Monoclinic CrTi2HfN4 from first principles

The starting structure is that of TiN (Fm-3m), with 1/4 of the Ti replaced by Hf and 1/4 of the Ti replaced by Cr in one ordered arrangement.

We optimised the atoms and lattice with plane-wave LDA in VASP, keeping the symmetry. For comparison we relaxed it with the machine-learned potential PET-OMat-S.

Computing times, on virtual CPUs of a shared server
Method | k-points | One run
LDA (VASP) | 8×12×8 | 3.8 min on 16 CPUs
PET-OMat-S | n/a | under 1 s on 1 CPU
One run is the wall time to compute the 8-atom cell from scratch, at fixed geometry with those k-points, plus any analysis of its bands, orbitals and charges, which differs between methods.

The density of states is a broadened average over interpolated bands, and can be 20% or more from the value at the Fermi level itself. The spins were started parallel, and another order may lie lower. The k-mesh alone can make changes of about 3% in the density of states, so its trend here is hardly resolved.

The crystal is monoclinic (P2/m). Its primitive cell in extended XYZ format, in Å:
8
Lattice="5.1094 0 -0.0005 0 3.0173 0 -1.7545 0 4.8791" pbc="T T T"
N 3.44 0 1.213
N 0.81 1.509 1.177
N -0.085 0 3.666
N 2.545 1.509 3.702
Ti 0 0 0
Ti 2.555 1.509 0
Cr -0.877 1.509 2.44
Hf 1.677 0 2.439

Formation energy (eV/atom): LDA gives −1.781, PET-OMat-S gives −1.422
Spin moment per atom (μB): LDA gives 0.13
Volume per atom (Å³): LDA gives 9.40, PET-OMat-S gives 9.99
Bulk modulus (GPa): PET-OMat-S gives 252
Density of states at E_F (states/eV per atom): LDA gives 0.43

It has no band gap in LDA, and the states at the Fermi level are mainly Ti d and Cr d.

At 0 K, PET-OMat-S finds no imaginary vibration in a supercell of 64 atoms.